Relaxed structures: MgLa2Al7

In MgLa2Al7, every La atom was replaced by Sr, Y or Lu. Each began in the structure of MgLa2Al7, and the atoms and the lattice relaxed within its symmetry.

MgLa2Al7 (P-4m2), relaxed in LDA (VASP):
{"group": "P-4m2", "cell": {"a": 4.288, "c": 11.364}, "sites": [["Al", "1b", 0.5, 0.5, 0], ["Al", "1c", 0.5, 0.5, 0.5], ["Al", "1d", 0, 0, 0.5], ["Al", "2g", 0, 0.5, 0.6352], ["Al", "2g", 0, 0.5, 0.8567], ["La", "2g", 0, 0.5, 0.2582], ["Mg", "1a", 0, 0, 0]]}

MgLa2Al7 (P-4m2), relaxed in r2SCAN+D3(BJ)-ATM (our DFT code):
{"group": "P-4m2", "cell": {"a": 4.37, "c": 11.278}, "sites": [["Al", "1b", 0.5, 0.5, 0], ["Al", "1c", 0.5, 0.5, 0.5], ["Al", "1d", 0, 0, 0.5], ["Al", "2g", 0, 0.5, 0.6326], ["Al", "2g", 0, 0.5, 0.8578], ["La", "2g", 0, 0.5, 0.2584], ["Mg", "1a", 0, 0, 0]]}

MgSr2Al7 (P-4m2), relaxed in LDA (VASP):
{"group": "P-4m2", "cell": {"a": 4.381, "c": 11.348}, "sites": [["Al", "1b", 0.5, 0.5, 0], ["Al", "1c", 0.5, 0.5, 0.5], ["Al", "1d", 0, 0, 0.5], ["Al", "2g", 0, 0.5, 0.6331], ["Al", "2g", 0, 0.5, 0.8591], ["Mg", "1a", 0, 0, 0], ["Sr", "2g", 0, 0.5, 0.257]]}

MgSr2Al7 (P-4m2), relaxed in r2SCAN+D3(BJ)-ATM (our DFT code):
{"group": "P-4m2", "cell": {"a": 4.435, "c": 11.444}, "sites": [["Al", "1b", 0.5, 0.5, 0], ["Al", "1c", 0.5, 0.5, 0.5], ["Al", "1d", 0, 0, 0.5], ["Al", "2g", 0, 0.5, 0.6323], ["Al", "2g", 0, 0.5, 0.8595], ["Mg", "1a", 0, 0, 0], ["Sr", "2g", 0, 0.5, 0.2567]]}

MgY2Al7 (P-4m2), relaxed in PBEsol (our DFT code):
{"group": "P-4m2", "cell": {"a": 4.163, "c": 11.593}, "sites": [["Al", "1b", 0.5, 0.5, 0], ["Al", "1c", 0.5, 0.5, 0.5], ["Al", "1d", 0, 0, 0.5], ["Al", "2g", 0, 0.5, 0.6393], ["Al", "2g", 0, 0.5, 0.8521], ["Mg", "1a", 0, 0, 0], ["Y", "2g", 0, 0.5, 0.2631]]}

MgY2Al7 (P-4m2), relaxed in LDA (VASP):
{"group": "P-4m2", "cell": {"a": 4.129, "c": 11.505}, "sites": [["Al", "1b", 0.5, 0.5, 0], ["Al", "1c", 0.5, 0.5, 0.5], ["Al", "1d", 0, 0, 0.5], ["Al", "2g", 0, 0.5, 0.6395], ["Al", "2g", 0, 0.5, 0.8523], ["Mg", "1a", 0, 0, 0], ["Y", "2g", 0, 0.5, 0.2629]]}

MgY2Al7 (P-4m2), relaxed in r2SCAN+D3(BJ)-ATM (our DFT code):
{"group": "P-4m2", "cell": {"a": 4.176, "c": 11.53}, "sites": [["Al", "1b", 0.5, 0.5, 0], ["Al", "1c", 0.5, 0.5, 0.5], ["Al", "1d", 0, 0, 0.5], ["Al", "2g", 0, 0.5, 0.6386], ["Al", "2g", 0, 0.5, 0.8527], ["Mg", "1a", 0, 0, 0], ["Y", "2g", 0, 0.5, 0.263]]}

MgLu2Al7 (P-4m2), relaxed in PBEsol (our DFT code):
{"group": "P-4m2", "cell": {"a": 4.095, "c": 11.688}, "sites": [["Al", "1b", 0.5, 0.5, 0], ["Al", "1c", 0.5, 0.5, 0.5], ["Al", "1d", 0, 0, 0.5], ["Al", "2g", 0, 0.5, 0.6411], ["Al", "2g", 0, 0.5, 0.8506], ["Lu", "2g", 0, 0.5, 0.2633], ["Mg", "1a", 0, 0, 0]]}

MgLu2Al7 (P-4m2), relaxed in LDA (VASP):
{"group": "P-4m2", "cell": {"a": 4.059, "c": 11.595}, "sites": [["Al", "1b", 0.5, 0.5, 0], ["Al", "1c", 0.5, 0.5, 0.5], ["Al", "1d", 0, 0, 0.5], ["Al", "2g", 0, 0.5, 0.6413], ["Al", "2g", 0, 0.5, 0.8507], ["Lu", "2g", 0, 0.5, 0.2636], ["Mg", "1a", 0, 0, 0]]}

MgLu2Al7 (P-4m2), relaxed in r2SCAN+D3(BJ)-ATM (our DFT code):
{"group": "P-4m2", "cell": {"a": 4.105, "c": 11.576}, "sites": [["Al", "1b", 0.5, 0.5, 0], ["Al", "1c", 0.5, 0.5, 0.5], ["Al", "1d", 0, 0, 0.5], ["Al", "2g", 0, 0.5, 0.6403], ["Al", "2g", 0, 0.5, 0.8511], ["Lu", "2g", 0, 0.5, 0.2643], ["Mg", "1a", 0, 0, 0]]}

MgSr2Al7 (P-4m2), held on the lattice of MgLa2Al7, relaxed in r2SCAN (our DFT code):
{"group": "P-4m2", "cell": {"a": 4.394, "c": 11.309}, "sites": [["Al", "1b", 0.5, 0.5, 0], ["Al", "1c", 0.5, 0.5, 0.5], ["Al", "1d", 0, 0, 0.5], ["Al", "2g", 0, 0.5, 0.6327], ["Al", "2g", 0, 0.5, 0.8596], ["Mg", "1a", 0, 0, 0], ["Sr", "2g", 0, 0.5, 0.2565]]}

MgSr2Al7 (P-4m2), held on the lattice of MgLa2Al7, relaxed in PBEsol (our DFT code):
{"group": "P-4m2", "cell": {"a": 4.318, "c": 11.451}, "sites": [["Al", "1b", 0.5, 0.5, 0], ["Al", "1c", 0.5, 0.5, 0.5], ["Al", "1d", 0, 0, 0.5], ["Al", "2g", 0, 0.5, 0.634], ["Al", "2g", 0, 0.5, 0.8582], ["Mg", "1a", 0, 0, 0], ["Sr", "2g", 0, 0.5, 0.2571]]}

MgSr2Al7 (P-4m2), held on the lattice of MgLa2Al7, relaxed in LDA (VASP):
{"group": "P-4m2", "cell": {"a": 4.288, "c": 11.365}, "sites": [["Al", "1b", 0.5, 0.5, 0], ["Al", "1c", 0.5, 0.5, 0.5], ["Al", "1d", 0, 0, 0.5], ["Al", "2g", 0, 0.5, 0.6343], ["Al", "2g", 0, 0.5, 0.8583], ["Mg", "1a", 0, 0, 0], ["Sr", "2g", 0, 0.5, 0.257]]}

MgSr2Al7 (P-4m2), held on the lattice of MgLa2Al7, relaxed in r2SCAN+D3(BJ)-ATM (our DFT code):
{"group": "P-4m2", "cell": {"a": 4.371, "c": 11.275}, "sites": [["Al", "1b", 0.5, 0.5, 0], ["Al", "1c", 0.5, 0.5, 0.5], ["Al", "1d", 0, 0, 0.5], ["Al", "2g", 0, 0.5, 0.6329], ["Al", "2g", 0, 0.5, 0.8595], ["Mg", "1a", 0, 0, 0], ["Sr", "2g", 0, 0.5, 0.2564]]}
